Relaxed structures from a DFT study of S on F's site in CaF2 (Fm-3m)

They can include metastable forms and reference structures, such as a clean host or a free molecule. Learned potentials proposed many of the starting structures, and made any amorphous part.

A periodic cell (Ca39F77S, charge +3), relaxed in r2SCAN:
117
Lattice="-8.1575 5.4383 8.1575 -8.1575 -8.1575 5.4383 8.1575 5.4383 8.1575" pbc="T T T"
F -1.371 -1.376 1.364
Ca -2.794 -0.09 2.713
F -4.028 -3.997 3.939
F 1.502 1.332 3.997
F -4.119 -1.374 4.071
F -1.375 -1.376 4.08
F -4.085 1.353 4.068
F -1.446 1.277 4.184
Ca -5.355 -5.294 5.078
Ca -2.698 -2.722 5.42
Ca -5.465 -0.009 5.403
Ca -0.071 -0.083 5.535
Ca -2.84 2.684 5.531
Ca 2.834 2.714 5.547
F 1.378 4.091 6.643
F -4.064 -4.25 6.715
F 1.369 1.354 6.709
F -6.645 -4.192 6.763
F -6.796 -1.467 6.765
F -4.056 -1.383 6.766
F -1.391 -1.384 6.831
F -6.803 1.32 6.795
F -4.132 1.325 6.825
F -1.381 1.351 6.817
F -1.337 4.036 6.774
F -6.814 4.06 6.825
F -4.113 4.063 6.83
F 4.094 4.085 6.813
S -6.424 -5.542 8.04
Ca -5.322 -2.59 8.134
Ca -8.157 -0.009 8.138
Ca 0.014 2.7 8.124
Ca -2.635 5.334 8.066
Ca -8.992 -5.361 8.236
Ca -2.721 0.022 8.175
Ca -5.478 2.699 8.165
F -7.011 -4.266 9.294
F 1.338 4.101 9.431
F -4.163 -4.039 9.53
F -6.785 -1.47 9.494
F -9.518 -1.329 9.495
F -4.076 -1.311 9.513
F -1.378 -1.348 9.529
F -9.507 1.358 9.511
F -6.818 1.353 9.521
F -4.099 1.418 9.522
F -1.358 1.362 9.506
F 1.345 1.363 9.486
F -1.34 4.061 9.478
F 4.056 4.086 9.477
F -4.036 4.195 9.524
F -9.727 -3.937 9.648
F -6.815 4.147 9.564
Ca -10.844 0.023 10.832
Ca 2.688 2.778 10.785
Ca -0.036 5.458 10.84
Ca -2.725 -2.686 10.898
Ca -8.205 -2.648 10.911
Ca -5.472 0.017 10.879
Ca -0.034 0.004 10.854
Ca -8.19 2.694 10.89
Ca -2.691 2.689 10.855
Ca -5.365 5.094 11.044
F -4.06 6.732 12.064
F -9.522 -1.365 12.23
F -4.117 -1.36 12.21
F -1.372 -1.359 12.242
F -6.835 -1.336 12.228
F -9.528 1.344 12.247
F -4.113 1.344 12.225
F -1.374 1.358 12.221
F 1.327 1.432 12.205
F -1.387 4.112 12.187
F 1.324 4.106 12.175
F -1.36 6.825 12.232
F 1.34 6.789 12.225
F -12.189 -1.377 12.347
F -6.82 1.368 12.251
F -4.025 3.955 12.332
F -6.834 4.055 12.33
Ca -2.797 0.002 13.514
Ca -0.076 2.812 13.498
Ca -5.465 -2.687 13.571
Ca -8.19 0.02 13.606
Ca -2.692 5.438 13.597
Ca 0.003 8.134 13.602
Ca -5.464 2.655 13.674
F -14.007 -1.372 14.943
F -6.882 -1.355 14.936
F -1.347 -1.413 14.911
F -1.442 1.472 14.878
F -1.373 4.099 14.938
F -4.055 6.785 14.912
F -1.376 9.501 14.945
F -9.801 -1.358 14.952
F -4.08 -1.355 14.951
F -6.825 1.342 14.988
F -4.074 1.346 14.986
F -9.521 1.369 14.987
F -6.824 4.067 15.011
F -4.124 4.113 14.976
F -1.357 6.79 14.957
Ca -0.067 10.791 16.249
Ca -5.475 -0.013 16.326
Ca -2.836 2.835 16.329
Ca -5.467 5.438 16.333
Ca -2.707 8.138 16.318
Ca -10.816 0.094 16.403
Ca -8.159 2.721 16.362
F -4.092 6.802 17.624
F -9.546 1.39 17.72
F -6.827 1.354 17.706
F -4.14 1.354 17.69
F -6.806 4.081 17.738
F -4.117 4.102 17.751
Ca -5.471 2.693 19.049
F -6.821 4.099 20.488

A periodic cell (Ca39F77S, atomic moments summing to 0.7 μB), relaxed in r2SCAN:
117
Lattice="-8.1575 5.4383 8.1575 -8.1575 -8.1575 5.4383 8.1575 5.4383 8.1575" pbc="T T T"
F -1.409 -1.41 1.357
Ca -2.741 0.018 2.717
F -3.99 -3.985 4.007
F 1.36 1.354 4.03
F -4.071 -1.33 4.079
F -1.331 -1.331 4.057
F -4.084 1.38 4.089
F -1.386 1.408 4.107
Ca -5.269 -5.27 5.348
Ca -2.668 -2.671 5.432
Ca -5.434 0.013 5.439
Ca 0.014 0.015 5.415
Ca 2.706 2.707 5.405
Ca -2.755 2.734 5.473
S -6.796 -6.797 6.791
F -4.02 -4.029 6.783
F -6.789 -3.907 6.786
F -6.789 -1.286 6.793
F -4.06 -1.342 6.788
F -1.337 -1.341 6.792
F -6.797 1.385 6.793
F -4.078 1.362 6.811
F -1.362 1.365 6.8
F 1.357 1.358 6.775
F -6.843 4.067 6.787
F -4.099 4.1 6.828
F -1.362 4.078 6.815
F 1.346 4.071 6.786
F 4.04 4.062 6.777
Ca -5.442 -2.699 8.145
Ca -8.327 -5.28 8.239
Ca -8.146 -0.001 8.158
Ca -2.707 -0.003 8.157
Ca -5.442 2.698 8.17
Ca 0.004 2.711 8.151
Ca -2.694 5.445 8.168
F -6.843 -4.068 9.525
F -4.1 -4.101 9.486
F -6.795 -1.384 9.522
F -4.078 -1.367 9.505
F -1.363 -1.369 9.512
F -9.516 -1.343 9.513
F -6.79 1.287 9.526
F -4.06 1.337 9.523
F -1.338 1.336 9.524
F -9.516 1.359 9.508
F 1.359 1.356 9.507
F -6.79 3.909 9.525
F -4.022 4.024 9.532
F -1.341 4.061 9.522
F 1.359 4.077 9.504
F 4.073 4.084 9.498
F -9.605 -3.999 9.585
Ca -2.756 -2.736 10.842
Ca 2.723 2.751 10.845
Ca -8.159 -2.696 10.9
Ca -10.846 0.009 10.854
Ca -5.435 -0.013 10.876
Ca 0.01 -0.019 10.899
Ca -8.14 2.699 10.878
Ca -2.671 2.669 10.882
Ca 0.01 5.434 10.868
Ca -5.263 5.271 10.963
F -6.798 -1.358 12.241
F -4.086 -1.383 12.226
F -1.387 -1.41 12.209
F -12.21 -1.318 12.22
F -9.51 -1.348 12.235
F -4.071 1.33 12.239
F -9.49 1.365 12.242
F -6.778 1.351 12.249
F 1.405 1.378 12.208
F -1.335 4.069 12.233
F 1.379 4.085 12.224
F -1.354 6.783 12.235
F 1.359 6.794 12.235
F -1.332 1.328 12.254
F -3.991 3.985 12.305
F -6.75 4.059 12.265
F -4.052 6.756 12.256
Ca -5.449 -2.721 13.587
Ca -8.145 0.001 13.606
Ca -2.742 -0.02 13.599
Ca -5.434 2.688 13.626
Ca 0.015 2.738 13.594
Ca -2.69 5.426 13.618
Ca -0.004 8.132 13.571
F -1.526 -1.367 14.948
F -9.497 1.374 14.949
F -4.093 6.782 14.944
F -1.449 9.434 14.887
F -12.065 -1.366 14.961
F -9.45 -1.361 14.955
F -6.795 -1.361 14.956
F -4.149 -1.358 14.959
F -6.797 1.358 14.972
F -4.085 1.358 14.974
F -1.41 1.402 14.962
F -6.801 4.077 14.964
F -4.091 4.085 14.973
F -1.356 4.074 14.963
F -1.359 6.777 14.961
Ca -0.172 10.713 16.235
Ca -10.851 -0.009 16.305
Ca -5.449 0.001 16.326
Ca -8.155 2.723 16.32
Ca -2.764 2.753 16.329
Ca -5.456 5.436 16.315
Ca -2.763 8.12 16.302
F -9.522 1.358 17.66
F -6.812 1.363 17.682
F -4.115 1.373 17.698
F -6.803 4.076 17.699
F -4.095 4.092 17.686
F -4.092 6.791 17.661
Ca -5.453 2.727 19.067
F -6.798 4.082 20.434

A periodic cell (Ca39F77S, charge +2, atomic moments summing to 0.7 μB), relaxed in r2SCAN:
117
Lattice="-8.1575 5.4383 8.1575 -8.1575 -8.1575 5.4383 8.1575 5.4383 8.1575" pbc="T T T"
F -1.43 -1.425 1.401
Ca -2.715 0.019 2.74
F 1.359 1.365 3.211
F -3.969 -3.931 3.99
F -4.059 -1.314 4.07
F -1.324 -1.324 4.075
F -4.039 1.382 4.079
F -1.262 1.449 4.098
F -6.788 -6.794 4.89
Ca -5.217 -5.098 5.341
Ca -2.661 -2.654 5.442
Ca -5.436 0.011 5.421
Ca -0.062 -0.051 5.497
Ca -2.738 2.728 5.471
Ca 2.781 2.796 5.463
F 1.354 1.377 6.558
F -9.39 -6.79 6.796
S -6.787 -6.791 6.772
F -4.012 -4.005 6.819
F -6.794 -3.931 6.769
F -1.356 -1.358 6.824
F -6.798 -1.299 6.788
F -4.075 -1.34 6.785
F -6.804 1.399 6.784
F -4.085 1.365 6.795
F -1.372 1.355 6.8
F -6.843 4.133 6.769
F -4.097 4.097 6.815
F -1.372 4.096 6.794
F 1.369 4.103 6.788
F 4.072 4.095 6.799
Ca -5.442 2.669 8.147
Ca -0.008 2.752 8.108
Ca -8.379 -5.107 8.219
Ca -5.438 -2.659 8.165
Ca -8.153 0.003 8.152
Ca -2.743 0.004 8.155
F 1.332 1.37 9.411
F -6.838 -4.127 9.542
F -4.094 -4.084 9.498
F -6.803 -1.395 9.524
F -4.088 -1.357 9.519
F -9.52 -1.329 9.511
F -1.37 -1.344 9.513
F -6.799 1.309 9.527
F -4.078 1.347 9.525
F -9.521 1.365 9.51
F -1.357 1.364 9.49
F -6.797 3.946 9.537
F -4.01 4.013 9.492
F -1.352 4.082 9.494
F 1.354 4.091 9.485
F 4.084 4.102 9.5
F -9.623 -3.945 9.581
Ca -2.735 -2.717 10.84
Ca -10.852 0.017 10.844
Ca -0.057 0.058 10.819
Ca 2.722 2.781 10.808
Ca -0.007 5.436 10.849
Ca -8.166 -2.66 10.918
Ca -5.443 0 10.891
Ca -8.157 2.667 10.902
Ca -2.66 2.665 10.867
Ca -5.22 5.115 10.959
F 1.409 1.314 12.146
F -4.037 -1.367 12.227
F -1.265 -1.437 12.216
F -12.32 -1.269 12.22
F -9.554 -1.34 12.243
F -4.06 1.325 12.241
F -1.323 1.334 12.234
F -1.347 4.081 12.21
F 1.375 4.062 12.205
F -4.176 6.721 12.249
F -1.405 6.783 12.222
F 1.356 6.78 12.217
F -6.797 -1.329 12.25
F -9.502 1.366 12.256
F -6.784 1.391 12.261
F -3.977 3.944 12.31
F -6.753 4.141 12.319
Ca -0.01 8.107 13.548
Ca -10.877 -2.712 13.575
Ca -5.429 -2.693 13.597
Ca -8.166 0.012 13.618
Ca -2.715 -0.003 13.573
Ca 0.003 2.783 13.56
Ca -2.703 5.426 13.622
Ca -5.434 2.672 13.661
F -12.359 -1.357 14.948
F -1.428 1.439 14.912
F -1.362 4.08 14.95
F -1.469 9.39 14.883
F -9.582 -1.354 14.954
F -6.799 -1.354 14.952
F -4.014 -1.351 14.954
F -9.514 1.368 14.976
F -6.807 1.359 14.983
F -4.073 1.351 14.966
F -4.116 4.106 14.966
F -4.106 6.8 14.952
F -1.369 6.771 14.958
F -6.827 4.079 15.05
Ca -0.227 10.555 16.242
Ca -10.885 0 16.328
Ca -5.431 -0.013 16.309
Ca -2.78 2.79 16.304
Ca -5.462 5.44 16.312
Ca -2.778 8.096 16.321
Ca -8.162 2.699 16.363
F -9.53 1.35 17.671
F -6.788 1.348 17.68
F -4.087 1.359 17.674
F -4.105 4.09 17.673
F -4.116 6.78 17.664
F -6.801 4.076 17.91
Ca -5.379 2.658 19.01

A periodic cell (Ca39F77S, charge +5), relaxed in r2SCAN:
117
Lattice="-8.1575 5.4383 8.1575 -8.1575 -8.1575 5.4383 8.1575 5.4383 8.1575" pbc="T T T"
F -1.381 -1.381 1.344
Ca -2.768 -0.042 2.681
F 1.355 1.38 2.987
F -3.997 -3.984 3.961
F -4.102 -1.364 4.037
F -1.361 -1.34 4.048
F -4.069 1.334 4.067
F -1.336 1.315 4.162
Ca -5.372 -5.369 4.812
Ca -2.664 -2.643 5.333
Ca -5.457 -0.049 5.372
Ca -2.805 2.665 5.498
Ca -0.12 -0.106 5.574
Ca 2.827 2.84 5.647
F 1.358 1.389 6.523
F 1.365 4.153 6.643
F -6.802 -5.163 6.789
F -4.481 -4.428 6.822
F -6.797 -1.673 6.772
F -4.055 -1.482 6.77
F -1.405 -1.406 6.835
F -6.794 1.218 6.781
F -4.116 1.263 6.792
F -1.384 1.342 6.825
F -6.824 4.002 6.805
F -4.103 4.02 6.811
F -1.328 4.035 6.753
F 4.107 4.151 6.825
S -5.682 -5.649 7.912
Ca -2.621 5.303 8.049
Ca -5.465 2.635 8.101
Ca 0.01 2.708 8.111
Ca -8.777 -5.355 8.224
Ca -8.155 -0.022 8.161
Ca -2.72 0.019 8.176
Ca -5.336 -2.474 8.257
F -6.76 -4.421 9.105
F 1.339 4.117 9.417
F -4.127 -4.088 9.469
F -6.801 -1.44 9.547
F -1.376 -1.352 9.518
F -9.516 -1.34 9.506
F -9.502 1.354 9.499
F -6.812 1.372 9.518
F -4.095 1.405 9.516
F -1.347 1.353 9.491
F 1.353 1.366 9.45
F -4.011 4.117 9.476
F -1.327 4.056 9.468
F 4.062 4.106 9.467
F -6.827 4.168 9.501
F -9.601 -3.97 9.614
F -4.062 -1.287 9.566
Ca -10.819 0.02 10.806
Ca -0.057 -0.002 10.827
Ca -2.663 2.667 10.835
Ca 2.69 2.813 10.755
Ca -0.041 5.454 10.818
Ca -2.704 -2.658 10.909
Ca -5.463 0.074 10.924
Ca -8.205 2.699 10.861
Ca -8.229 -2.604 10.951
Ca -5.366 4.845 10.976
F -4.448 6.839 11.9
F -1.371 -1.362 12.233
F -6.839 -1.282 12.244
F -4.106 -1.322 12.219
F -9.518 1.371 12.222
F -4.098 1.396 12.242
F -1.372 1.354 12.204
F 1.299 1.435 12.213
F -1.404 4.133 12.171
F 1.314 4.098 12.157
F 1.308 6.767 12.216
F -12.165 -1.438 12.278
F -9.533 -1.336 12.263
F -6.818 1.443 12.258
F -1.481 6.805 12.278
F -3.992 3.998 12.364
F -6.856 4.138 12.353
Ca -0.119 2.835 13.444
Ca -2.771 0.019 13.533
Ca -5.464 -2.627 13.595
Ca -8.192 0.055 13.593
Ca 0.018 8.093 13.613
Ca -5.457 2.664 13.717
Ca -2.66 5.379 13.69
F -4.055 6.813 14.848
F -1.27 -1.393 14.919
F -6.902 -1.325 14.942
F -4.059 -1.335 14.947
F -9.659 1.389 14.949
F -1.338 1.444 14.882
F -1.406 9.46 14.904
F -9.837 -1.36 14.975
F -13.322 -1.348 14.961
F -6.866 1.357 14.995
F -4.055 1.353 14.988
F -6.829 4.089 15.031
F -4.1 4.105 15.006
F -1.349 4.07 14.96
F -1.345 6.767 14.981
Ca -0.125 10.738 16.199
Ca -5.463 -0.021 16.327
Ca -5.452 5.429 16.332
Ca -2.71 8.139 16.323
Ca -10.678 0.11 16.435
Ca -8.142 2.735 16.375
Ca -2.804 2.788 16.351
F -4.095 6.803 17.629
F -6.816 1.326 17.691
F -4.086 1.332 17.682
F -9.494 1.4 17.728
F -4.111 4.095 17.743
F -6.795 4.083 17.763
Ca -5.458 2.625 19.014
F -6.836 4.019 20.517

A periodic cell (Ca39F77S, charge +4, atomic moments summing to 0.8 μB), relaxed in r2SCAN:
117
Lattice="-8.1575 5.4383 8.1575 -8.1575 -8.1575 5.4383 8.1575 5.4383 8.1575" pbc="T T T"
F -1.383 -1.373 1.335
Ca -2.738 -0.032 2.689
F 1.408 1.416 3.102
F -4.005 -4.042 4.013
F -1.347 -1.348 4.049
F -4.078 -1.38 4.051
F -4.072 1.322 4.07
F -1.329 1.326 4.156
Ca -5.323 -5.512 4.913
Ca -2.658 -2.667 5.338
Ca -5.444 -0.075 5.391
Ca -0.094 -0.097 5.536
Ca -2.8 2.667 5.497
Ca 2.763 2.896 5.628
F 1.347 1.397 6.54
F -9.366 -6.803 6.801
F -6.746 -5.102 6.834
F -6.805 -1.672 6.802
F -4.075 -1.541 6.804
F -1.389 -1.402 6.811
F -6.794 1.204 6.774
F -4.105 1.237 6.791
F -1.378 1.328 6.824
F -6.822 3.983 6.78
F -4.123 4.012 6.789
F -1.367 4.041 6.782
F 1.346 4.149 6.778
F 4.093 4.152 6.835
F -4.386 -4.446 6.899
S -5.557 -5.628 7.96
Ca -5.452 2.611 8.095
Ca -0.015 2.718 8.133
Ca -2.707 5.344 8.073
Ca -8.165 -0.026 8.158
Ca -2.715 -0.021 8.175
Ca -8.656 -5.309 8.286
Ca -5.397 -2.532 8.319
F -6.918 -4.16 9.414
F -4.066 -4.079 9.509
F -9.51 -1.359 9.49
F -1.359 -1.369 9.517
F -4.084 1.317 9.511
F -1.339 1.335 9.499
F -9.503 1.364 9.484
F -6.809 1.376 9.512
F 1.357 1.357 9.455
F -3.995 3.917 9.452
F -6.832 4.131 9.464
F -1.347 4.068 9.483
F 1.351 4.094 9.474
F 4.069 4.095 9.491
F -9.68 -3.986 9.617
F -6.804 -1.356 9.563
F -4.061 -1.336 9.578
Ca -10.817 0.003 10.781
Ca -0.024 -0.018 10.84
Ca -2.661 2.635 10.845
Ca 2.71 2.766 10.79
Ca -5.319 4.945 10.827
Ca -0.02 5.431 10.826
Ca -8.217 -2.658 10.932
Ca -2.691 -2.669 10.918
Ca -5.449 0.057 10.926
Ca -8.187 2.706 10.853
F -4.36 6.909 11.906
F -12.141 -1.447 12.068
F -1.358 -1.368 12.248
F -6.817 -1.31 12.245
F -4.086 -1.324 12.245
F -1.345 1.33 12.216
F -9.508 1.362 12.207
F -6.807 1.434 12.242
F -4.077 1.39 12.247
F -1.382 4.098 12.184
F 1.34 4.065 12.189
F 1.333 6.748 12.221
F -9.527 -1.35 12.253
F 1.36 1.364 12.264
F -3.999 4.05 12.287
F -6.806 4.177 12.27
F -1.449 6.779 12.263
Ca -0.088 2.792 13.461
Ca -5.452 -2.643 13.622
Ca -8.178 0.025 13.576
Ca -2.738 0.01 13.564
Ca 0.024 8.083 13.604
Ca -5.448 2.691 13.655
Ca -2.667 5.379 13.666
F -12.878 -1.692 14.616
F -4.077 6.835 14.814
F -6.869 -1.337 14.948
F -9.619 1.387 14.936
F -1.319 1.434 14.915
F -1.351 4.068 14.938
F -1.394 9.46 14.911
F -9.731 -1.36 14.96
F -4.032 -1.341 14.964
F -6.839 1.362 14.96
F -4.062 1.36 14.961
F -6.819 4.088 14.985
F -4.101 4.106 14.95
F -1.357 6.766 14.967
Ca -0.099 10.745 16.202
Ca -5.459 -0.026 16.309
Ca -8.132 2.728 16.344
Ca -2.801 2.776 16.32
Ca -5.449 5.441 16.29
Ca -2.719 8.142 16.307
Ca -10.638 0.087 16.406
F -4.117 4.095 17.637
F -4.09 6.8 17.62
F -6.821 1.313 17.659
F -4.111 1.316 17.655
F -9.473 1.387 17.717
F -6.792 4.077 17.711
Ca -5.454 2.62 18.974
F -6.828 3.986 20.448

A periodic cell (Ca20F39S, charge +1), relaxed in r2SCAN:
60
Lattice="-2.7192 5.4383 8.1575 8.1575 5.4383 2.7192 -8.1575 5.4383 -2.7192" pbc="T T T"
F -6.813 5.247 -1.354
F -4.216 4.022 -1.297
Ca -2.758 2.692 0.018
Ca -0.016 5.378 0.026
Ca -2.712 8.128 0.006
Ca -5.225 5.481 0.218
F -4.084 9.487 1.331
F -1.255 9.457 1.324
S 1.354 1.69 1.371
F 1.337 3.844 1.376
F -3.992 4.053 1.437
F -1.36 6.74 1.377
F 4.046 6.743 1.366
F 1.342 6.85 1.371
F -1.36 4.06 1.466
F -6.804 6.746 1.49
F -4.005 6.851 1.463
Ca 2.697 5.377 2.718
Ca -5.457 8.159 2.746
Ca -2.761 10.818 2.72
Ca -2.72 5.438 2.806
Ca -0.07 8.072 2.776
Ca -0.28 2.778 3.01
F 1.422 9.436 3.883
F 4.026 6.738 4.049
F 1.294 4.052 4.106
F 1.322 6.73 4.074
F 6.638 6.74 4.098
F -4.094 6.786 4.09
F -1.372 6.779 4.092
F -6.823 9.49 4.115
F -4.095 9.483 4.092
F -1.365 9.487 4.069
F -4.094 12.187 4.091
F -1.469 12.18 4.158
F -1.482 4.125 4.313
F -9.612 9.437 4.296
Ca 2.774 8.091 5.371
Ca -2.732 8.158 5.437
Ca -0.03 10.857 5.397
Ca -0.003 5.415 5.503
Ca -5.428 10.818 5.463
Ca -2.804 13.532 5.528
F 1.445 9.559 6.591
F -1.381 6.747 6.686
F 1.442 6.738 6.738
F -4.183 6.85 6.718
F -4.107 9.486 6.849
F -1.326 9.492 6.803
F 4.061 9.461 6.811
F -6.67 12.182 6.803
F -1.356 12.17 6.826
F 1.339 12.22 6.809
F -4.058 12.177 6.851
Ca 0.249 8.213 7.897
Ca 2.688 10.88 8.095
Ca 0.036 13.515 8.126
F 1.326 9.502 9.436
F 3.957 9.489 9.464
Ca 5.189 10.917 10.683

A periodic cell (Ca20F39S, charge +1), relaxed in r2SCAN:
60
Lattice="-2.7192 5.4383 8.1575 8.1575 5.4383 2.7192 -8.1575 5.4383 -2.7192" pbc="T T T"
F -4.039 4.128 -1.302
S -5.566 7.181 -0.664
Ca -2.641 2.656 -0.002
Ca -0.081 5.52 -0.025
Ca -2.752 8.192 0.048
Ca -5.38 4.897 0.327
F -6.919 6.733 1.097
F 1.25 4.181 1.248
F -1.401 4.133 1.35
F 1.344 6.849 1.345
F -1.361 9.523 1.349
F -1.405 6.821 1.39
F -4.083 9.492 1.36
F 1.353 9.556 1.428
F -3.942 3.825 1.544
F -4.061 6.584 1.497
Ca -0.104 2.886 2.738
Ca 2.702 5.425 2.681
Ca -5.423 8.13 2.667
Ca -0.047 8.113 2.732
Ca -2.704 10.866 2.703
Ca -2.702 5.418 2.819
F 4.137 6.712 4.038
F -4.089 9.498 4.041
F -1.384 9.526 4.037
F -1.414 12.306 4.049
F 1.337 4.059 4.084
F 1.383 6.743 4.066
F -4.091 6.815 4.108
F 7.012 6.817 4.076
F -9.519 9.538 4.098
F -6.796 9.508 4.079
F -4.075 12.184 4.1
F -1.38 4.103 4.153
F -1.352 6.798 4.159
F 1.246 9.347 4.224
Ca -2.75 8.168 5.423
Ca -5.425 10.812 5.386
Ca -0.071 10.949 5.366
Ca 0.004 5.445 5.477
Ca 2.737 8.042 5.509
Ca -2.771 13.6 5.468
F -6.801 12.525 6.488
F 1.403 9.637 6.703
F -1.451 9.656 6.667
F 1.319 12.271 6.681
F -4.059 6.759 6.802
F 1.318 6.813 6.777
F -4.092 9.5 6.787
F -4.21 12.235 6.801
F -1.405 12.285 6.79
F -1.387 6.873 6.935
F 4.053 9.498 6.854
Ca -0.04 8.47 7.883
Ca 2.717 10.921 8.139
Ca -0.006 13.607 8.139
Ca -2.729 16.249 8.127
F 1.348 9.622 9.446
F 4.047 9.498 9.544
F 1.359 12.305 9.48

A periodic cell (Ca39F77S, charge +3), relaxed in r2SCAN:
117
Lattice="-8.1575 5.4383 8.1575 -8.1575 -8.1575 5.4383 8.1575 5.4383 8.1575" pbc="T T T"
F -1.384 -1.332 1.348
Ca -2.863 -0.159 2.689
S 0.141 1.21 2.752
F -1.15 1.278 3.934
F -4.105 -4.076 4.019
F -4.131 -1.419 4.066
F -1.401 -1.335 4.112
F 1.318 1.214 4.12
F -3.956 1.321 4.068
Ca -5.506 -5.329 5.268
Ca -2.743 -2.776 5.44
Ca -5.453 -0.022 5.426
Ca -2.807 2.737 5.476
Ca 2.779 2.762 5.472
Ca -0.018 -0.209 5.638
F -6.718 -3.921 6.604
F -1.385 1.309 6.661
F 1.364 1.318 6.722
F -1.332 4.029 6.748
F -4.089 -4.308 6.788
F -6.82 -1.37 6.78
F -4.065 -1.407 6.763
F -6.797 1.336 6.792
F -4.099 1.337 6.79
F -6.784 4.042 6.795
F -4.085 4.061 6.802
F 1.371 4.072 6.766
F 4.088 4.084 6.8
F -6.404 -6.854 6.857
F -9.378 -6.779 6.863
F -1.398 -1.443 6.87
Ca -8.221 -4.372 8.05
Ca -5.329 -2.661 8.142
Ca -8.171 -0.002 8.145
Ca -5.458 2.677 8.143
Ca 0.017 2.687 8.108
Ca -2.623 5.338 8.055
Ca -2.739 -0.005 8.153
F -1.369 1.347 9.432
F -4.055 -4.055 9.526
F -6.716 -4.04 9.548
F -9.528 -1.386 9.493
F -6.809 -1.407 9.482
F -1.381 -1.366 9.546
F -4.08 -1.329 9.508
F -6.824 1.348 9.517
F 1.336 1.339 9.456
F -9.535 1.357 9.521
F -4.094 1.403 9.498
F -6.801 4.04 9.525
F -1.338 4.048 9.455
F 4.039 4.036 9.469
F 1.338 4.078 9.462
F -4.043 4.22 9.496
F -9.656 -4.006 9.582
Ca -0.04 -0.012 10.836
Ca -2.705 2.698 10.819
Ca 2.676 2.711 10.796
Ca -0.024 5.453 10.819
Ca -2.719 -2.698 10.907
Ca -10.876 0.002 10.871
Ca -5.471 0.01 10.857
Ca -8.197 2.687 10.879
Ca -8.143 -2.653 10.952
Ca -5.399 5.148 10.972
F -4.154 6.772 12.008
F 1.299 1.389 12.137
F -9.521 -1.365 12.227
F -4.114 -1.355 12.21
F -6.812 -1.34 12.242
F -9.55 1.358 12.247
F -6.836 1.352 12.239
F -4.117 1.358 12.202
F -1.385 1.36 12.153
F -1.404 4.124 12.154
F 1.348 4.111 12.157
F -1.361 6.798 12.237
F 1.387 6.773 12.219
F -1.375 -1.378 12.324
F -6.83 4.026 12.31
F -4.057 3.989 12.283
F -12.244 -1.375 12.455
Ca -0.04 2.846 13.41
Ca -2.809 0.034 13.505
Ca -5.455 -2.711 13.576
Ca -8.188 0.012 13.604
Ca -5.464 2.641 13.633
Ca -2.717 5.429 13.586
Ca 0.02 8.108 13.592
F -1.542 1.524 14.759
F -6.849 -1.363 14.935
F -4.02 -1.391 14.941
F -1.369 4.075 14.936
F -4.081 6.798 14.874
F -1.369 6.776 14.947
F -1.355 9.478 14.944
F -9.767 -1.374 14.952
F -9.521 1.346 14.982
F -6.825 1.318 14.98
F -4.124 1.331 14.969
F -6.79 4.004 15.035
F -4.126 4.103 14.957
Ca 0.007 10.75 16.208
Ca -5.451 -0.031 16.319
Ca -2.884 2.808 16.321
Ca -5.448 5.439 16.326
Ca -2.724 8.121 16.287
Ca -10.797 0.077 16.413
Ca -8.15 2.672 16.385
F -4.085 6.781 17.637
F -6.793 1.331 17.701
F -9.498 1.37 17.737
F -4.13 1.355 17.684
F -6.805 4.068 17.716
F -4.118 4.09 17.763
Ca -5.467 2.712 19.062
F -6.841 4.075 20.434

A periodic cell (Ca20F39S, charge +3), relaxed in r2SCAN:
60
Lattice="-2.7192 5.4383 8.1575 8.1575 5.4383 2.7192 -8.1575 5.4383 -2.7192" pbc="T T T"
S -6.799 6.805 -1.359
F -4.895 6.814 -1.331
Ca -2.638 2.701 -0.099
Ca -0.069 5.51 -0.005
Ca -5.319 4.997 0.131
Ca -2.799 8.136 0.091
F -6.83 6.786 0.554
F -0.55 1.372 1.323
F -1.422 4.113 1.32
F -4.204 6.681 1.315
F -3.977 3.901 1.435
F 4.143 4.115 1.393
F 1.36 4.233 1.355
F 1.359 6.801 1.357
F 1.357 9.368 1.356
F -4.101 9.51 1.373
F -1.428 9.503 1.378
F -1.414 6.817 1.464
Ca 2.788 5.511 2.718
Ca -5.392 8.212 2.725
Ca -0.132 3.163 2.837
Ca -2.776 5.475 2.754
Ca -0.002 8.089 2.787
Ca -2.73 10.829 2.761
F 4.357 6.745 4.009
F -9.481 9.49 4.011
F -1.321 12.36 3.951
F 1.382 4.098 4.142
F -4.079 6.849 4.073
F 1.468 6.784 4.131
F -6.781 9.53 4.097
F -4.08 9.522 4.073
F -1.378 9.533 4.05
F 1.323 9.486 4.14
F -4.081 12.192 4.074
F -1.439 4.261 4.175
F -1.294 6.859 4.357
Ca -2.768 8.216 5.419
Ca -5.427 10.826 5.387
Ca -0.094 10.903 5.355
Ca -2.761 13.563 5.378
Ca 0.096 5.462 5.512
Ca 2.759 8.125 5.492
F 1.294 12.297 6.52
F -1.38 9.534 6.725
F 1.439 9.701 6.693
F -1.467 12.224 6.74
F -3.949 6.682 6.834
F -6.73 9.506 6.773
F -4.055 9.51 6.775
F 4.079 9.521 6.794
F 1.316 6.921 6.921
F -4.358 12.181 6.859
F -1.328 6.787 7.619
Ca 0.134 8.605 8.034
Ca -2.842 15.872 8.022
Ca 2.777 10.916 8.113
Ca 0.001 13.53 8.087
F 3.976 9.338 9.434
F 1.416 12.257 9.406
